Crystal record: BeAg2SnSe4 (I-42m)

The starting structure is a calculated one, made by putting other elements into a structure from the Materials Project or the Crystallography Open Database and relaxing it with the learned potential PET-OMat.

r2SCAN: meta-GGA DFT (VASP), gave the structure
HSE06: hybrid DFT (VASP), at the r2SCAN geometry
PBEsol: plane-wave DFT (VASP), relaxed for itself
PET-MAD-S 1.6: machine-learned potential, relaxed for itself

Computing times, on virtual CPUs of a shared Intel Xeon server
Method | k-points | One run
r2SCAN (VASP) | 7×7×7 | not given
r2SCAN (GPAW) | 7×7×7 | 5.5 min on 8 CPUs
PBEsol (VASP) | 7×7×7 | not given
SCAN+rVV10 (VASP) | 7×7×7 | not given
HSE06 (VASP) | 4×4×4 | not given
PET-MAD-S 1.6 | n/a | under 1 s on 1 CPU
One run is the wall time to compute the 8-atom cell from scratch, at fixed geometry with those k-points, plus any analysis of its bands, orbitals and charges, which differs between methods.

The density of states is a broadened average over interpolated bands, and can be 20% or more from the value at the Fermi level itself.

The crystal is tetragonal (I-42m). Its primitive cell in JSON:
{"lattice_angstrom": [[0.0, -5.5548, 0.0], [-5.5548, 0.0, 0.0], [2.7774, 2.7774, -6.3436]], "species": ["Be", "Se", "Se", "Se", "Se", "Ag", "Ag", "Sn"], "fractional": [[0.0, 0.0, 0.0], [0.6627, 0.6627, 0.7772], [0.3373, 0.8855, 0.2228], [0.1145, 0.1145, 0.7772], [0.8855, 0.3373, 0.2228], [0.25, 0.75, 0.5], [0.75, 0.25, 0.5], [0.5, 0.5, 0.0]]}

At 0 K, PET-MAD-S 1.6 finds no imaginary vibration in a supercell of 64 atoms.

Property | Method and value
Band gap (eV) | r2SCAN gives 0.16, HSE06 gives 0.73, PBEsol gives 0.00
Formation energy (eV/atom) | r2SCAN gives −0.414, PBEsol gives −0.307, PET-MAD-S 1.6 gives −0.433
Volume per atom (Å³) | r2SCAN gives 24.47, PBEsol gives 23.82, PET-MAD-S 1.6 gives 24.48
Bulk modulus (GPa) | PET-MAD-S 1.6 gives 53
Density of states at E_F (states/eV per atom) | PBEsol gives 0.10

The r2SCAN gap is so narrow that the bands may be crossed or inverted.